SrAlInS4 (Ama2)

This crystal was built from SrIn2Te4 (Cccm) by replacing Te by S, then replacing 50% of the In by Al in an ordered pattern.

How was it computed?
The geometry is from PBE (VASP, 450 eV cutoff) under symmetry constraints. Single-point runs followed with the hybrid HSE06 (VASP). Values from the machine-learned potential PET-OMat-S+D3(BJ) follow a separate relaxation.

Computing times, on virtual CPUs of a shared server
Method | k-points | One run
PBE (VASP) | 5×5×3 | not given
r2SCAN (GPAW) | 5×5×3 | 29 min on 8 CPUs
HSE06 (VASP) | 3×3×2 | not given
PET-OMat-S+D3(BJ) | n/a | under 1 s on 1 CPU
One run is the wall time to compute the 14-atom cell from scratch, at fixed geometry with those k-points, plus any analysis of its bands, orbitals and charges, which differs between methods.

The formation energy's elemental references include the S8 molecule.

Where are the atoms?
The crystal is orthorhombic (Ama2). Its primitive cell in fractional coordinates:
a, b, c = 6.156, 6.156, 10.671 Å; α, β, γ = 90°, 90°, 118.33°
Sr 0.5095 0.5095 0.75
Sr 0.5095 0.5095 0.25
In 0.223 0.7673 0
In 0.7673 0.223 0.5
Al 0.767 0.2327 0
Al 0.2327 0.767 0.5
S 0.6649 0.8279 0
S 0.3838 0.2161 0
S 0.8279 0.6649 0.5
S 0.2161 0.3838 0.5
S 0.4662 0.983 0.668
S 0.983 0.4662 0.832
S 0.4662 0.983 0.332
S 0.983 0.4662 0.168

What does the calculation predict?
Property | PBE | HSE06 | PET-OMat-S+D3(BJ)
Band gap (eV) | 2.74 | 3.80 | n/a
Formation energy (eV/atom) | −1.245 | n/a | −1.365
Volume per atom (Å³) | 25.43 | n/a | 24.07
Bulk modulus (GPa) | n/a | n/a | 38

In PBE the gap is nearly direct; the valence edge is mainly S p; the conduction edge is mainly S p, In s and S s.

What is known of its stability?
At 0 K, PET-OMat-S+D3(BJ) finds no imaginary vibration in a supercell of 56 atoms. Its PBE energy of mixing from SrIn2S4 and SrAl2S4 in the Cccm structure is +7 meV/atom.